Sr2CaMgC4O12 (Pm)

This crystal was built from SrCaC2O6 (Pmc21) by replacing 50% of the Ca by Mg in an ordered pattern.

r2SCAN: meta-GGA DFT (VASP), gave the structure
HSE03: hybrid DFT (VASP), at the r2SCAN geometry
PBE: plane-wave DFT (VASP), relaxed for itself

Computing times, on virtual CPUs of a shared server
Method | k-points | One run
r2SCAN (VASP) | 4×3×3 | not given
r2SCAN (GPAW) | 4×3×3 | 22 min on 8 CPUs
PBE (VASP) | 4×3×3 | not given
TPSS (Quantum ESPRESSO) | 4×3×3 | not given
HSE03 (VASP) | 2×2×2 | not given
One run is the wall time to compute the 20-atom cell from scratch, at fixed geometry with those k-points, plus any analysis of its bands, orbitals and charges, which differs between methods.

The formation energy's elemental references include diamond-cubic C.

Property | Method and value
Band gap (eV) | r2SCAN gives 5.17, HSE03 gives 6.21, PBE gives 4.47
Formation energy (eV/atom) | r2SCAN gives −2.384, PBE gives −2.215
Volume per atom (Å³) | r2SCAN gives 11.71, PBE gives 12.15
Bulk modulus (GPa) | PBE gives 68

In r2SCAN the gap is nearly direct; the valence edge is mainly O p; the conduction edge is mainly C p and O p.

At 0 K, PBE finds no imaginary vibration at the zone centre, though the machine-learned potential SevenNet-l3i5 finds it unstable, with imaginary vibration in a supercell of 80 atoms (down to 42i cm⁻¹). Its r2SCAN energy of mixing from SrCaC2O6 and SrMgC2O6 in the Pmc21 structure is −9 meV/atom.

The crystal is monoclinic (Pm). Its primitive cell in extended XYZ format, in Å:
20
Lattice="5.0909 0 0 0 6.4541 -0.0975 0 -0.1111 7.128" pbc="T T T"
C 2.545 6.118 0.444
C 2.545 0.215 4.151
C 0 3.763 2.486
C 0 2.654 5.775
O 3.971 3.114 2.274
O 1.433 5.481 0.291
O 3.972 3.196 5.386
O 1.12 3.114 2.274
O 0 4.947 2.894
O 3.658 5.481 0.291
O 3.644 0.877 3.947
O 2.545 0.904 0.904
O 1.119 3.196 5.386
O 0 1.695 6.613
O 2.545 5.48 4.506
O 1.447 0.877 3.947
Mg 2.545 2.796 3.85
Ca 2.545 3.252 0.292
Sr 0 0.723 1.824
Sr 0 5.663 5.271